Relaxed structures: SnSi4Ge5

One point defect at a time was put into SnSi4Ge5: Si vacancy (site 3 of 4); Ge vacancy (site 4 of 5). The perfect cell has 30 atoms. Its lattice was held, and the atoms relaxed.

SnSi4Ge5 (Cm), relaxed in PBEsol (VASP):
{"group": "Cm", "cell": {"a": 6.912, "b": 3.99, "c": 16.526, "beta": 98.01}, "sites": [["Ge", "2a", 0.052, 0, 0.1562], ["Ge", "2a", 0.1543, 0.5, 0.9627], ["Ge", "2a", 0.2453, 0, 0.736], ["Ge", "2a", 0.3479, 0.5, 0.5436], ["Ge", "2a", 0.45, 0, 0.3499], ["Si", "2a", 0.0032, 0, 0.0094], ["Si", "2a", 0.1969, 0, 0.5907], ["Si", "2a", 0.2989, 0.5, 0.3968], ["Si", "2a", 0.401, 0, 0.2031], ["Sn", "2a", 0.1005, 0.5, 0.8017]]}

A neutral Si vacancy (site 3 of 4) in SnSi4Ge5 (Cm), 30-atom cell, relaxed in PBEsol (VASP):
29
Lattice="0 6.9117 0 -5.9857 -3.4558 0 1.9952 -1.1519 16.3641" pbc="T T T"
Si -3.987 -0.013 0.221
Si -0.005 0.003 0.198
Si -1.983 3.459 0.221
Ge -0.002 0.001 2.642
Ge -3.985 -0.012 2.657
Ge -1.983 3.457 2.657
Si -3.987 -2.343 3.471
Si -2.015 1.163 3.468
Si 0.035 4.624 3.471
Ge -3.99 -2.474 5.912
Ge -2.141 1.236 5.904
Ge 0.148 4.692 5.912
Si -1.993 -1.151 6.472
Si 0 2.301 6.472
Ge -4.003 2.311 8.344
Ge -2.002 -1.148 8.865
Ge -0.006 2.307 8.865
Si 0.053 -0.03 9.518
Si -3.996 0.075 9.513
Si -2.063 3.423 9.513
Ge -3.988 0.047 11.921
Ge 0.029 -0.017 11.924
Ge -2.035 3.431 11.921
Sn -3.992 -2.279 13.093
Sn -1.976 1.141 13.11
Sn -0.022 4.597 13.093
Ge -3.988 -2.297 15.77
Ge -1.984 1.146 15.797
Ge -0.004 4.602 15.77

A neutral Ge vacancy (site 4 of 5) in SnSi4Ge5 (Cm), 30-atom cell, relaxed in PBEsol (VASP):
29
Lattice="0 6.9117 0 -5.9857 -3.4558 0 1.9952 -1.1519 16.3641" pbc="T T T"
Si -5.942 -3.44 0.24
Si -3.982 -0.045 0.24
Si -2.007 3.463 0.225
Ge -3.983 -0.213 2.686
Ge 0.188 0.1 2.686
Ge -2.158 3.55 2.659
Si -1.987 1.149 3.202
Si 0.006 4.602 3.202
Si -4.015 -2.29 5.271
Ge -2.009 1.161 5.593
Ge -0.014 4.615 5.593
Si -2.082 -1.186 6.26
Si 0.054 2.273 6.27
Si -4.004 2.396 6.26
Ge -2.03 -1.167 8.702
Ge -3.995 2.342 8.702
Ge 0.02 2.292 8.708
Si -3.995 0.018 9.507
Si -0.018 -0.005 9.507
Si -1.988 3.451 9.518
Ge -3.99 0.013 11.915
Ge -0.011 -0.007 11.915
Ge -1.981 3.447 11.933
Sn -3.994 -2.302 13.082
Sn -1.994 1.141 13.115
Sn 0.01 4.612 13.115
Ge -3.987 -2.306 15.772
Ge -1.985 1.132 15.794
Ge 0.022 4.609 15.794
